Relaxed structures: FeRh4AuGa2

In FeRh4AuGa2, a fraction x of the Au atoms was replaced by Pt. Every composition used one cell of 16 atoms with 2 of these sites, and the atoms and the lattice relaxed.

FeRh4AuGa2 (P4/mmm), spin-polarized, relaxed in HSE12s (doubtful):
{"group": "P4/mmm", "cell": {"a": 4.231, "c": 6.279}, "sites": [["Au", "1d", 0.5, 0.5, 0.5], ["Fe", "1a", 0, 0, 0], ["Ga", "1b", 0, 0, 0.5], ["Ga", "1c", 0.5, 0.5, 0], ["Rh", "4i", 0, 0.5, 0.2314]]}

FeRh4AuGa2 (P4/mmm), spin-polarized, relaxed in HSE06 (doubtful):
{"group": "P4/mmm", "cell": {"a": 4.237, "c": 6.28}, "sites": [["Au", "1d", 0.5, 0.5, 0.5], ["Fe", "1a", 0, 0, 0], ["Ga", "1b", 0, 0, 0.5], ["Ga", "1c", 0.5, 0.5, 0], ["Rh", "4i", 0, 0.5, 0.2322]]}

Fe2Rh8PtAuGa4 (I4/mmm), spin-polarized, relaxed in r2SCAN (doubtful):
{"group": "I4/mmm", "cell": {"a": 5.957, "c": 12.633}, "sites": [["Au", "2a", 0, 0, 0], ["Fe", "4d", 0, 0.5, 0.25], ["Ga", "4c", 0, 0.5, 0], ["Ga", "4e", 0, 0, 0.2484], ["Pt", "2b", 0, 0, 0.5], ["Rh", "16m", 0.2465, 0.2465, 0.3668]]}

Fe2Rh8PtAuGa4 (I4/mmm), spin-polarized, relaxed in HSE12s (doubtful):
{"group": "I4/mmm", "cell": {"a": 5.92, "c": 12.746}, "sites": [["Au", "2a", 0, 0, 0], ["Fe", "4d", 0, 0.5, 0.25], ["Ga", "4c", 0, 0.5, 0], ["Ga", "4e", 0, 0, 0.2506], ["Pt", "2b", 0, 0, 0.5], ["Rh", "16m", 0.249, 0.249, 0.3666]]}

FeRh4PtGa2 (P4/mmm), spin-polarized, relaxed in PBEsol:
{"group": "P4/mmm", "cell": {"a": 3.935, "c": 7.006}, "sites": [["Fe", "1a", 0, 0, 0], ["Ga", "1b", 0, 0, 0.5], ["Ga", "1c", 0.5, 0.5, 0], ["Pt", "1d", 0.5, 0.5, 0.5], ["Rh", "4i", 0, 0.5, 0.237]]}

FeRh4PtGa2 (P4/mmm), spin-polarized, relaxed in r2SCAN (doubtful):
{"group": "P4/mmm", "cell": {"a": 4.012, "c": 6.873}, "sites": [["Fe", "1a", 0, 0, 0], ["Ga", "1b", 0, 0, 0.5], ["Ga", "1c", 0.5, 0.5, 0], ["Pt", "1d", 0.5, 0.5, 0.5], ["Rh", "4i", 0, 0.5, 0.2361]]}
